Relaxed structures from a DFT study of interstitial Ti in Al2O3 (R-3c)

They can include metastable forms and reference structures, such as a clean host or a free molecule. Learned potentials proposed many of the starting structures, and made any amorphous part.

A periodic cell (Al32O48Ti, charge +4), relaxed in r2SCAN:
81
Lattice="-4.7595 -8.2436 0 -9.5189 0 0 -4.7595 -2.7479 -8.6638" pbc="T T T"
Al -14.291 -8.251 -8.439
Al -11.899 -4.09 -8.436
Al -7.181 -4.099 -8.438
Al -9.537 -8.223 -8.19
O -13.516 -6.745 -7.671
O -6.267 -5.524 -7.671
O -13.591 -4.167 -7.67
O -13.371 -9.593 -7.569
O -8.803 -4.223 -7.569
O -11.198 -2.619 -7.569
O -8.587 -9.591 -7.522
O -11.195 -8.367 -7.521
O -15.917 -8.324 -7.546
O -8.831 -6.718 -7.519
O -11.02 -5.461 -7.547
O -6.433 -2.651 -7.548
Al -11.894 -6.873 -6.769
Al -7.188 -6.863 -6.768
Al -9.537 -2.732 -6.764
Al -4.771 -2.7 -6.77
Al -14.299 -5.479 -6.704
Al -16.672 -9.613 -6.247
Al -11.93 -9.596 -6.247
Al -9.528 -5.468 -6.246
O -15.048 -9.749 -5.408
O -10.267 -9.741 -5.402
O -12.654 -8.067 -5.376
O -7.86 -8.103 -5.401
O -15.093 -6.809 -5.442
O -10.483 -6.838 -5.402
O -7.841 -5.608 -5.376
O -12.745 -5.502 -5.446
O -5.537 -4.124 -5.442
O -10.221 -3.994 -5.408
O -12.877 -2.762 -5.378
O -8.101 -2.688 -5.408
Al -14.294 -8.354 -4.596
Al -9.536 -8.225 -4.573
Al -11.804 -4.036 -4.597
Al -7.275 -4.04 -4.598
Ti -4.773 -5.472 -4.327
Al -11.803 -6.915 -4.051
Al -7.268 -6.919 -4.051
Al -9.536 -2.729 -4.078
Al -4.779 -2.597 -4.052
O -6.198 -8.196 -3.272
O -11.233 -5.349 -3.273
O -6.419 -2.89 -3.274
O -10.973 -8.266 -3.241
O -8.853 -6.962 -3.242
O -13.542 -6.832 -3.207
O -6.328 -5.453 -3.205
O -8.592 -4.12 -3.247
O -3.982 -4.145 -3.207
O -11.212 -2.854 -3.247
O -8.807 -1.216 -3.247
O -4.025 -1.205 -3.241
Al -9.546 -5.489 -2.402
Al -7.143 -1.361 -2.403
Al -2.403 -1.345 -2.402
Al -14.303 -8.261 -1.881
Al -9.537 -8.226 -1.885
Al -4.781 -5.486 -1.946
Al -11.891 -4.098 -1.881
Al -7.178 -4.084 -1.881
O -12.642 -8.309 -1.101
O -7.877 -8.339 -1.08
O -10.272 -6.736 -1.08
O -8.053 -5.497 -1.102
O -10.245 -4.238 -1.13
O -7.88 -2.591 -1.129
O -3.157 -2.635 -1.103
O -10.488 -1.368 -1.128
O -5.704 -1.365 -1.081
O -5.484 -6.795 -0.978
O -12.811 -5.436 -0.978
O -5.558 -4.217 -0.976
Al -9.537 -2.734 -0.459
Al -11.894 -6.859 -0.212
Al -7.176 -6.87 -0.212
Al -4.784 -2.707 -0.213

A periodic cell (Al32O48Ti, charge +2), relaxed in r2SCAN:
81
Lattice="-4.7595 -8.2436 0 -9.5189 0 0 -4.7595 -2.7479 -8.6638" pbc="T T T"
Al -9.521 -8.259 -8.433
Al -11.912 -4.115 -8.434
Al -7.126 -4.118 -8.431
Al -14.279 -8.247 -8.278
O -13.343 -9.618 -7.56
O -8.598 -9.616 -7.582
O -15.933 -8.368 -7.56
O -11.163 -8.354 -7.573
O -8.763 -6.759 -7.626
O -13.56 -6.75 -7.561
O -10.995 -5.523 -7.629
O -6.223 -5.493 -7.572
O -13.546 -4.236 -7.581
O -8.806 -4.213 -7.625
O -11.171 -2.645 -7.573
O -6.414 -2.639 -7.58
Al -11.923 -6.886 -6.751
Al -4.759 -2.75 -6.755
Al -7.119 -6.883 -6.748
Al -9.519 -2.727 -6.749
Al -9.529 -5.501 -6.569
Al -16.665 -9.617 -6.26
Al -11.896 -9.628 -6.258
Al -14.273 -5.492 -6.258
O -10.261 -9.758 -5.417
O -15.008 -9.721 -5.416
O -12.636 -8.142 -5.417
O -7.866 -8.121 -5.419
O -15.187 -6.878 -5.416
O -10.439 -6.938 -5.417
O -12.616 -5.62 -5.417
O -7.801 -5.579 -5.408
O -10.309 -3.98 -5.415
O -5.456 -4.012 -5.416
O -8.074 -2.757 -5.417
O -12.836 -2.723 -5.417
Al -9.502 -8.346 -4.578
Al -14.277 -8.246 -4.572
Al -11.993 -4.086 -4.579
Al -7.057 -4.06 -4.577
Ti -9.514 -5.497 -4.324
Al -11.981 -6.933 -4.085
Al -7.042 -6.91 -4.086
Al -4.759 -2.749 -4.091
Al -9.53 -2.646 -4.085
O -8.726 -7.028 -3.254
O -11.236 -5.417 -3.253
O -6.199 -8.272 -3.246
O -10.962 -8.236 -3.249
O -13.582 -6.982 -3.246
O -6.422 -5.376 -3.245
O -3.849 -4.118 -3.248
O -8.593 -4.047 -3.249
O -11.169 -2.875 -3.248
O -6.399 -2.851 -3.248
O -4.029 -1.278 -3.247
O -8.774 -1.233 -3.247
Al -4.765 -5.502 -2.403
Al -7.139 -1.366 -2.405
Al -2.371 -1.378 -2.405
Al -9.52 -5.492 -2.085
Al -9.517 -8.27 -1.916
Al -14.278 -8.246 -1.907
Al -11.923 -4.11 -1.916
Al -7.116 -4.108 -1.914
O -12.623 -8.354 -1.083
O -7.866 -8.351 -1.089
O -5.492 -6.759 -1.083
O -12.814 -5.502 -1.091
O -5.479 -4.244 -1.102
O -7.875 -2.64 -1.091
O -3.104 -2.625 -1.103
O -10.441 -1.38 -1.082
O -5.694 -1.377 -1.103
O -10.234 -6.785 -1.037
O -8.046 -5.472 -1.036
O -10.279 -4.233 -1.035
Al -4.759 -2.748 -0.38
Al -11.913 -6.877 -0.23
Al -7.127 -6.88 -0.231
Al -9.517 -2.734 -0.231

A periodic cell (Al32O48Ti, charge +2, atomic moments summing to 1.8 μB), relaxed in r2SCAN:
81
Lattice="-4.7595 -8.2436 0 -9.5189 0 0 -4.7595 -2.7479 -8.6638" pbc="T T T"
Al -9.522 -8.262 -8.44
Al -11.911 -4.114 -8.439
Al -7.121 -4.117 -8.44
Al -14.276 -8.243 -8.252
O -8.753 -6.76 -7.66
O -10.991 -5.525 -7.655
O -8.803 -4.2 -7.655
O -8.6 -9.613 -7.577
O -11.16 -8.358 -7.575
O -6.215 -5.489 -7.577
O -13.539 -4.235 -7.576
O -11.178 -2.644 -7.576
O -6.415 -2.642 -7.576
O -13.343 -9.62 -7.541
O -15.936 -8.367 -7.542
O -13.552 -6.746 -7.542
Al -7.121 -6.871 -6.75
Al -9.529 -2.734 -6.752
Al -4.758 -2.75 -6.755
Al -11.905 -6.884 -6.749
Al -9.508 -5.494 -6.616
Al -16.668 -9.614 -6.253
Al -11.899 -9.629 -6.253
Al -14.266 -5.492 -6.252
O -10.408 -6.909 -5.476
O -7.827 -5.568 -5.483
O -10.311 -4.017 -5.475
O -10.266 -9.758 -5.415
O -15.007 -9.732 -5.41
O -12.623 -8.136 -5.408
O -7.873 -8.115 -5.401
O -15.192 -6.874 -5.411
O -12.602 -5.617 -5.398
O -5.455 -4.013 -5.418
O -8.084 -2.768 -5.401
O -12.838 -2.721 -5.415
Al -9.517 -8.336 -4.587
Al -14.274 -8.245 -4.571
Al -11.977 -4.078 -4.582
Al -7.065 -4.081 -4.597
Ti -9.519 -5.497 -4.331
Al -11.973 -6.914 -4.066
Al -7.061 -6.917 -4.081
Al -4.763 -2.75 -4.092
Al -9.52 -2.658 -4.076
O -10.954 -8.227 -3.262
O -6.436 -5.378 -3.265
O -3.845 -4.121 -3.252
O -11.164 -2.881 -3.262
O -6.414 -2.859 -3.255
O -4.03 -1.263 -3.253
O -6.199 -8.274 -3.249
O -13.582 -6.982 -3.245
O -8.727 -6.978 -3.189
O -11.211 -5.427 -3.18
O -8.629 -4.085 -3.187
O -8.771 -1.236 -3.248
Al -4.772 -5.502 -2.411
Al -7.138 -1.365 -2.41
Al -2.37 -1.381 -2.411
Al -9.53 -5.5 -2.047
Al -9.509 -8.261 -1.911
Al -14.279 -8.245 -1.908
Al -11.917 -4.123 -1.913
Al -7.133 -4.111 -1.914
O -12.622 -8.352 -1.087
O -7.86 -8.351 -1.087
O -5.498 -6.76 -1.087
O -12.822 -5.506 -1.086
O -5.485 -4.249 -1.121
O -7.878 -2.637 -1.088
O -3.102 -2.628 -1.121
O -10.437 -1.382 -1.087
O -5.694 -1.375 -1.122
O -10.234 -6.794 -1.008
O -8.046 -5.47 -1.009
O -10.284 -4.235 -1.003
Al -4.761 -2.752 -0.411
Al -11.917 -6.877 -0.223
Al -7.126 -6.881 -0.224
Al -9.516 -2.732 -0.224

A periodic cell (Al32O48Ti, atomic moments summing to 1.6 μB), relaxed in r2SCAN:
81
Lattice="-4.7595 -8.2436 0 -9.5189 0 0 -4.7595 -2.7479 -8.6638" pbc="T T T"
Al -9.525 -8.255 -8.431
Al -11.904 -4.113 -8.43
Al -7.127 -4.125 -8.429
Al -14.277 -8.247 -8.305
O -13.351 -9.625 -7.572
O -8.604 -9.618 -7.586
O -15.933 -8.357 -7.573
O -11.175 -8.368 -7.59
O -13.548 -6.754 -7.573
O -8.767 -6.761 -7.62
O -10.99 -5.517 -7.622
O -6.205 -5.497 -7.588
O -13.545 -4.23 -7.584
O -8.801 -4.215 -7.619
O -11.177 -2.627 -7.589
O -6.408 -2.644 -7.584
Al -11.914 -6.893 -6.728
Al -7.115 -6.875 -6.726
Al -4.759 -2.75 -6.742
Al -9.529 -2.73 -6.725
Al -9.522 -5.501 -6.52
Al -16.661 -9.621 -6.255
Al -11.896 -9.623 -6.253
Al -14.279 -5.494 -6.253
O -10.254 -9.756 -5.42
O -15.011 -9.684 -5.422
O -12.666 -8.163 -5.422
O -7.863 -8.138 -5.44
O -10.531 -7.041 -5.439
O -15.154 -6.894 -5.42
O -12.633 -5.616 -5.438
O -7.668 -5.606 -5.431
O -5.465 -4.006 -5.419
O -10.356 -3.846 -5.433
O -12.839 -2.731 -5.42
O -8.063 -2.747 -5.437
Al -9.499 -8.304 -4.574
Al -14.276 -8.248 -4.565
Al -11.963 -4.111 -4.574
Al -7.097 -4.079 -4.572
Ti -9.518 -5.498 -4.328
Al -11.941 -6.914 -4.09
Al -7.075 -6.886 -4.089
Al -9.536 -2.691 -4.088
Al -4.76 -2.748 -4.099
O -6.197 -8.265 -3.244
O -10.975 -8.248 -3.229
O -8.679 -7.158 -3.236
O -13.574 -6.989 -3.245
O -11.374 -5.387 -3.235
O -6.405 -5.38 -3.227
O -3.885 -4.101 -3.242
O -8.502 -3.947 -3.229
O -11.174 -2.858 -3.226
O -6.368 -2.829 -3.241
O -4.025 -1.315 -3.241
O -8.782 -1.237 -3.245
Al -4.759 -5.5 -2.41
Al -7.141 -1.372 -2.41
Al -2.376 -1.374 -2.409
Al -9.518 -5.492 -2.13
Al -9.506 -8.265 -1.94
Al -14.278 -8.245 -1.922
Al -11.925 -4.12 -1.938
Al -7.125 -4.101 -1.937
O -12.628 -8.35 -1.08
O -7.861 -8.369 -1.073
O -5.493 -6.765 -1.08
O -12.833 -5.498 -1.075
O -5.491 -4.241 -1.089
O -7.862 -2.627 -1.072
O -3.103 -2.637 -1.089
O -10.434 -1.377 -1.078
O -5.685 -1.369 -1.091
O -10.238 -6.783 -1.041
O -8.046 -5.476 -1.038
O -10.275 -4.231 -1.04
Al -4.761 -2.748 -0.355
Al -11.911 -6.87 -0.234
Al -7.133 -6.883 -0.234
Al -9.512 -2.739 -0.232

A periodic cell (Al32O48Ti, charge +1, atomic moments summing to 0.9 μB), relaxed in r2SCAN:
81
Lattice="-4.7595 -8.2436 0 -9.5189 0 0 -4.7595 -2.7479 -8.6638" pbc="T T T"
Al -9.523 -8.255 -8.43
Al -11.909 -4.112 -8.432
Al -7.124 -4.122 -8.432
Al -14.281 -8.243 -8.287
O -13.347 -9.619 -7.565
O -8.602 -9.615 -7.582
O -15.938 -8.359 -7.565
O -11.167 -8.361 -7.58
O -13.551 -6.75 -7.564
O -8.77 -6.753 -7.625
O -10.995 -5.518 -7.626
O -6.214 -5.496 -7.582
O -13.546 -4.233 -7.582
O -8.803 -4.207 -7.629
O -11.176 -2.632 -7.584
O -6.41 -2.641 -7.583
Al -11.911 -6.889 -6.736
Al -7.123 -6.873 -6.733
Al -9.528 -2.723 -6.739
Al -4.759 -2.75 -6.747
Al -9.531 -5.479 -6.553
Al -16.666 -9.616 -6.255
Al -11.895 -9.624 -6.256
Al -14.275 -5.494 -6.257
O -10.258 -9.76 -5.415
O -15.009 -9.694 -5.42
O -12.648 -8.15 -5.416
O -7.868 -8.129 -5.424
O -10.476 -6.992 -5.421
O -15.174 -6.881 -5.416
O -12.62 -5.619 -5.428
O -7.745 -5.597 -5.423
O -5.462 -4.012 -5.417
O -10.329 -3.901 -5.436
O -12.838 -2.729 -5.418
O -8.067 -2.749 -5.429
Al -9.505 -8.331 -4.565
Al -14.279 -8.24 -4.569
Al -11.97 -4.099 -4.582
Al -7.078 -4.069 -4.576
Ti -9.518 -5.498 -4.324
Al -11.96 -6.925 -4.087
Al -7.067 -6.896 -4.081
Al -4.758 -2.755 -4.094
Al -9.531 -2.662 -4.098
O -6.198 -8.267 -3.245
O -10.97 -8.246 -3.235
O -8.706 -7.1 -3.228
O -13.575 -6.983 -3.246
O -11.298 -5.398 -3.24
O -6.418 -5.376 -3.236
O -3.863 -4.114 -3.247
O -8.558 -3.997 -3.243
O -11.168 -2.866 -3.241
O -6.388 -2.844 -3.247
O -4.028 -1.302 -3.243
O -8.778 -1.233 -3.249
Al -4.763 -5.501 -2.406
Al -7.142 -1.371 -2.407
Al -2.371 -1.38 -2.408
Al -9.509 -5.516 -2.109
Al -9.509 -8.273 -1.925
Al -14.278 -8.245 -1.916
Al -11.916 -4.121 -1.93
Al -7.126 -4.105 -1.928
O -12.627 -8.353 -1.081
O -7.861 -8.363 -1.079
O -5.493 -6.762 -1.081
O -12.824 -5.499 -1.081
O -5.487 -4.244 -1.098
O -7.871 -2.634 -1.083
O -3.099 -2.636 -1.098
O -10.435 -1.38 -1.082
O -5.69 -1.376 -1.097
O -10.235 -6.788 -1.034
O -8.044 -5.477 -1.038
O -10.268 -4.243 -1.039
Al -4.757 -2.752 -0.373
Al -11.914 -6.873 -0.23
Al -7.129 -6.883 -0.231
Al -9.515 -2.739 -0.233

A periodic cell (Al32O48Ti, charge +1, atomic moments summing to 2.6 μB), relaxed in r2SCAN:
81
Lattice="-4.7595 -8.2436 0 -9.5189 0 0 -4.7595 -2.7479 -8.6638" pbc="T T T"
Al -9.525 -8.259 -8.437
Al -11.907 -4.111 -8.437
Al -7.123 -4.122 -8.436
Al -14.278 -8.245 -8.276
O -13.349 -9.624 -7.55
O -8.604 -9.612 -7.576
O -11.169 -8.367 -7.587
O -8.763 -6.758 -7.645
O -13.549 -6.75 -7.55
O -10.99 -5.522 -7.646
O -6.207 -5.492 -7.587
O -13.54 -4.232 -7.577
O -8.803 -4.21 -7.645
O -11.18 -2.631 -7.588
O -6.413 -2.646 -7.577
O -15.937 -8.359 -7.55
Al -11.903 -6.891 -6.742
Al -7.12 -6.866 -6.742
Al -9.533 -2.735 -6.743
Al -4.759 -2.75 -6.747
Al -9.52 -5.495 -6.57
Al -11.9 -9.629 -6.25
Al -16.666 -9.613 -6.25
Al -14.269 -5.493 -6.25
O -10.457 -6.967 -5.495
O -7.776 -5.576 -5.494
O -10.324 -3.952 -5.498
O -10.26 -9.756 -5.416
O -15.01 -9.715 -5.412
O -12.641 -8.147 -5.412
O -7.872 -8.118 -5.407
O -15.184 -6.877 -5.412
O -12.611 -5.616 -5.406
O -5.462 -4.011 -5.416
O -8.074 -2.761 -5.407
O -12.835 -2.726 -5.416
Al -9.519 -8.307 -4.584
Al -14.278 -8.245 -4.568
Al -11.952 -4.093 -4.584
Al -7.086 -4.091 -4.583
Ti -9.519 -5.497 -4.332
Al -11.952 -6.903 -4.08
Al -7.085 -6.902 -4.079
Al -9.518 -2.687 -4.079
Al -4.759 -2.749 -4.096
O -10.963 -8.234 -3.256
O -6.426 -5.379 -3.257
O -3.854 -4.118 -3.251
O -11.165 -2.877 -3.257
O -6.396 -2.848 -3.251
O -4.027 -1.28 -3.251
O -6.202 -8.269 -3.247
O -13.576 -6.983 -3.247
O -8.713 -7.043 -3.166
O -11.262 -5.419 -3.169
O -8.58 -4.028 -3.169
O -8.777 -1.238 -3.247
Al -4.768 -5.502 -2.413
Al -7.138 -1.366 -2.413
Al -2.371 -1.382 -2.413
Al -9.518 -5.499 -2.091
Al -9.503 -8.26 -1.92
Al -14.278 -8.245 -1.916
Al -11.918 -4.129 -1.922
Al -7.134 -4.103 -1.921
O -7.857 -8.364 -1.075
O -12.624 -8.349 -1.086
O -5.498 -6.763 -1.087
O -12.831 -5.503 -1.076
O -5.489 -4.245 -1.113
O -7.868 -2.627 -1.076
O -3.1 -2.635 -1.113
O -10.434 -1.383 -1.087
O -5.688 -1.37 -1.113
O -10.235 -6.785 -1.018
O -8.047 -5.473 -1.017
O -10.275 -4.237 -1.018
Al -4.759 -2.749 -0.387
Al -11.914 -6.873 -0.226
Al -7.13 -6.884 -0.226
Al -9.513 -2.736 -0.226

A periodic cell (Al32O48Ti, charge +3, atomic moments summing to 0.9 μB), relaxed in r2SCAN:
81
Lattice="-4.7595 -8.2436 0 -9.5189 0 0 -4.7595 -2.7479 -8.6638" pbc="T T T"
Al -14.295 -8.247 -8.433
Al -11.9 -4.093 -8.433
Al -7.175 -4.097 -8.433
Al -9.537 -8.226 -8.229
O -13.527 -6.742 -7.654
O -6.258 -5.514 -7.654
O -13.587 -4.179 -7.653
O -13.374 -9.594 -7.57
O -15.929 -8.331 -7.557
O -11.01 -5.466 -7.557
O -8.802 -4.219 -7.57
O -11.194 -2.621 -7.57
O -6.432 -2.637 -7.557
O -8.595 -9.596 -7.531
O -11.194 -8.357 -7.531
O -8.823 -6.724 -7.531
Al -11.898 -6.865 -6.756
Al -7.178 -6.864 -6.756
Al -9.537 -2.731 -6.754
Al -4.777 -2.708 -6.756
Al -14.297 -5.478 -6.64
Al -16.674 -9.612 -6.248
Al -11.928 -9.595 -6.248
Al -9.528 -5.471 -6.248
O -15.046 -9.745 -5.407
O -10.267 -9.726 -5.403
O -12.651 -8.082 -5.388
O -7.876 -8.111 -5.403
O -15.147 -6.858 -5.443
O -10.47 -6.846 -5.404
O -7.855 -5.604 -5.388
O -12.676 -5.527 -5.443
O -5.549 -4.054 -5.442
O -10.229 -3.995 -5.407
O -12.865 -2.751 -5.389
O -8.097 -2.697 -5.407
Al -14.294 -8.339 -4.587
Al -9.538 -8.226 -4.569
Al -7.257 -4.052 -4.587
Al -11.822 -4.045 -4.586
Ti -4.777 -5.479 -4.325
Al -11.817 -6.905 -4.063
Al -7.253 -6.912 -4.063
Al -9.537 -2.73 -4.08
Al -4.781 -2.618 -4.063
O -6.209 -8.206 -3.261
O -11.22 -5.353 -3.261
O -6.423 -2.875 -3.261
O -10.977 -8.26 -3.242
O -8.846 -6.962 -3.242
O -13.526 -6.904 -3.207
O -6.398 -5.431 -3.206
O -8.605 -4.112 -3.246
O -3.928 -4.098 -3.207
O -11.199 -2.847 -3.246
O -8.808 -1.231 -3.245
O -4.029 -1.212 -3.242
Al -9.546 -5.486 -2.401
Al -7.146 -1.362 -2.401
Al -2.4 -1.345 -2.401
Al -4.778 -5.481 -2.009
Al -14.297 -8.249 -1.893
Al -9.537 -8.226 -1.895
Al -11.898 -4.094 -1.893
Al -7.176 -4.093 -1.893
O -12.642 -8.32 -1.091
O -7.88 -8.337 -1.079
O -10.272 -6.738 -1.079
O -8.065 -5.491 -1.092
O -10.252 -4.233 -1.118
O -7.88 -2.6 -1.118
O -3.146 -2.626 -1.092
O -10.48 -1.361 -1.118
O -5.7 -1.363 -1.08
O -5.488 -6.78 -0.996
O -12.817 -5.443 -0.996
O -5.547 -4.217 -0.995
Al -9.537 -2.732 -0.42
Al -11.899 -6.861 -0.216
Al -7.174 -6.864 -0.216
Al -4.78 -2.711 -0.216

A periodic cell (Al32O48Ti, charge +4), relaxed in r2SCAN:
81
Lattice="-4.7595 -8.2436 0 -9.5189 0 0 -4.7595 -2.7479 -8.6638" pbc="T T T"
Al -9.608 -8.272 -8.461
Al -7.22 -4.076 -8.458
Al -11.952 -4.103 -8.426
O -8.622 -9.588 -7.578
O -13.526 -9.525 -7.583
O -11.256 -8.357 -7.576
O -15.821 -8.31 -7.586
O -13.62 -6.882 -7.57
O -8.931 -6.771 -7.602
O -11.022 -5.461 -7.592
O -6.242 -5.467 -7.58
O -13.605 -4.255 -7.584
O -8.837 -4.264 -7.585
O -11.217 -2.594 -7.571
O -6.496 -2.606 -7.586
Al -11.883 -6.828 -6.775
Ti -7.301 -6.805 -6.803
Al -9.566 -2.81 -6.777
Al -4.821 -2.739 -6.75
Al -14.312 -8.237 -6.504
Al -16.781 -9.684 -6.232
Al -11.878 -9.649 -6.24
Al -14.29 -5.396 -6.224
Al -9.648 -5.434 -6.24
O -10.277 -9.721 -5.425
O -15.048 -9.567 -5.442
O -12.806 -8.183 -5.44
O -7.89 -8.145 -5.405
O -15.116 -6.931 -5.428
O -10.515 -6.869 -5.438
O -12.667 -5.625 -5.437
O -7.936 -5.6 -5.413
O -5.564 -3.987 -5.431
O -10.319 -3.943 -5.426
O -12.898 -2.77 -5.42
O -8.141 -2.717 -5.448
Al -9.591 -8.246 -4.574
Al -11.968 -4.101 -4.57
Al -7.182 -4.079 -4.573
Al -14.322 -8.23 -4.201
Al -11.944 -6.832 -4.076
Al -9.564 -2.746 -4.077
Al -4.813 -2.733 -4.076
Al -7.207 -6.871 -4.037
O -11.063 -8.24 -3.289
O -8.865 -6.984 -3.306
O -6.441 -5.386 -3.294
O -11.229 -5.342 -3.3
O -8.63 -4.112 -3.305
O -3.888 -4.111 -3.254
O -11.226 -2.81 -3.283
O -6.468 -2.845 -3.26
O -4.09 -1.242 -3.253
O -6.285 -8.202 -3.172
O -13.561 -6.963 -3.175
O -8.866 -1.284 -3.175
Al -9.574 -5.479 -2.605
Al -4.81 -5.464 -2.409
Al -7.185 -1.37 -2.404
Al -2.456 -1.37 -2.406
Al -9.586 -8.238 -1.957
Al -11.966 -4.096 -1.952
Al -7.177 -4.104 -1.958
Al -14.34 -8.235 -1.755
O -10.346 -6.739 -1.177
O -8.094 -5.515 -1.183
O -10.285 -4.176 -1.159
O -7.961 -8.323 -1.065
O -5.539 -6.736 -1.057
O -12.849 -5.467 -1.052
O -5.545 -4.23 -1.093
O -7.913 -2.655 -1.068
O -3.169 -2.627 -1.075
O -5.754 -1.338 -1.096
O -12.688 -8.372 -1.048
O -10.529 -1.356 -1.049
Al -11.966 -6.892 -0.286
Al -7.186 -6.852 -0.27
Al -9.561 -2.703 -0.297
Al -4.852 -2.708 -0.317
Al -9.559 -5.481 -0.155

A periodic cell (Al32O48Ti, charge +3, atomic moments summing to 0.9 μB), relaxed in r2SCAN:
81
Lattice="-4.7595 -8.2436 0 -9.5189 0 0 -4.7595 -2.7479 -8.6638" pbc="T T T"
Al -14.271 -8.202 -8.409
Al -11.908 -4.089 -8.409
Al -7.114 -4.079 -8.41
O -13.316 -9.555 -7.559
O -15.942 -8.341 -7.552
O -8.773 -6.91 -7.562
O -13.576 -6.725 -7.568
O -10.983 -5.508 -7.59
O -6.204 -5.441 -7.562
O -13.531 -4.223 -7.561
O -8.787 -4.137 -7.628
O -11.198 -2.58 -7.562
O -8.709 -9.509 -7.545
O -11.027 -8.264 -7.547
O -6.395 -2.571 -7.546
Al -7.031 -6.821 -6.751
Al -11.981 -6.818 -6.748
Al -4.754 -2.8 -6.741
Al -9.518 -2.679 -6.728
Al -9.515 -8.229 -6.469
Al -16.583 -9.632 -6.21
Al -11.961 -9.635 -6.214
Al -14.266 -5.462 -6.236
Ti -9.484 -5.381 -6.185
O -14.973 -9.659 -5.404
O -10.228 -9.587 -5.41
O -7.991 -8.166 -5.409
O -12.604 -8.106 -5.421
O -15.197 -6.859 -5.406
O -12.582 -5.596 -5.409
O -7.765 -5.62 -5.38
O -5.473 -3.954 -5.399
O -10.322 -3.828 -5.382
O -12.845 -2.691 -5.41
O -8.067 -2.744 -5.397
O -10.371 -7.028 -5.349
Al -14.257 -8.214 -4.561
Al -11.906 -4.076 -4.546
Al -7.116 -4.066 -4.536
Al -9.514 -8.228 -4.162
Al -11.895 -6.856 -4.057
Al -4.734 -2.732 -4.054
Al -7.094 -6.827 -4.032
Al -9.523 -2.694 -4.046
O -6.227 -8.228 -3.251
O -13.548 -6.966 -3.277
O -11.129 -5.365 -3.27
O -6.396 -5.326 -3.259
O -3.806 -4.096 -3.271
O -6.395 -2.794 -3.256
O -8.734 -6.947 -3.158
O -8.585 -4.093 -3.246
O -11.171 -2.818 -3.211
O -8.777 -1.219 -3.229
O -10.988 -8.19 -3.126
O -4.039 -1.271 -3.143
Al -4.738 -5.467 -2.565
Al -9.503 -5.447 -2.377
Al -7.15 -1.35 -2.365
Al -2.358 -1.35 -2.364
Al -14.272 -8.228 -1.924
Al -11.867 -4.08 -1.922
Al -7.139 -4.078 -1.919
Al -9.514 -8.212 -1.716
O -12.786 -5.5 -1.153
O -5.517 -6.727 -1.145
O -10.238 -4.21 -1.067
O -5.455 -4.167 -1.144
O -7.865 -2.603 -1.075
O -10.435 -1.335 -1.061
O -12.65 -8.305 -1.034
O -7.843 -8.335 -1.042
O -10.219 -6.707 -1.023
O -8.021 -5.447 -1.04
O -3.102 -2.636 -1.03
O -5.705 -1.335 -1.022
Al -4.765 -2.69 -0.257
Al -7.137 -6.854 -0.244
Al -11.868 -6.836 -0.242
Al -9.514 -2.716 -0.247
Al -4.745 -5.467 -0.12
